Relaxed structures: CdS

In CdS, every Cd atom was replaced by Zn or Hg. Each began in the structure of CdS, and the atoms and the lattice relaxed within its symmetry.

ZnS (F-43m), relaxed in TPSS (VASP):
{"group": "F-43m", "cell": {"a": 5.43}, "sites": [["S", "4c", 0.25, 0.25, 0.25], ["Zn", "4a", 0, 0, 0]]}

HgS (F-43m), relaxed in TPSS (VASP):
{"group": "F-43m", "cell": {"a": 6.011}, "sites": [["Hg", "4a", 0, 0, 0], ["S", "4c", 0.25, 0.25, 0.25]]}

HgS (F-43m), held on the lattice of CdS, relaxed in PBEsol (Quantum ESPRESSO):
{"group": "F-43m", "cell": {"a": 5.835}, "sites": [["Hg", "4a", 0, 0, 0], ["S", "4c", 0.25, 0.25, 0.25]]}

HgS (F-43m), held on the lattice of CdS, relaxed in LDA (VASP):
{"group": "F-43m", "cell": {"a": 5.774}, "sites": [["Hg", "4a", 0, 0, 0], ["S", "4c", 0.25, 0.25, 0.25]]}

HgS (F-43m), held on the lattice of CdS, relaxed in TPSS (VASP):
{"group": "F-43m", "cell": {"a": 5.938}, "sites": [["Hg", "4a", 0, 0, 0], ["S", "4c", 0.25, 0.25, 0.25]]}
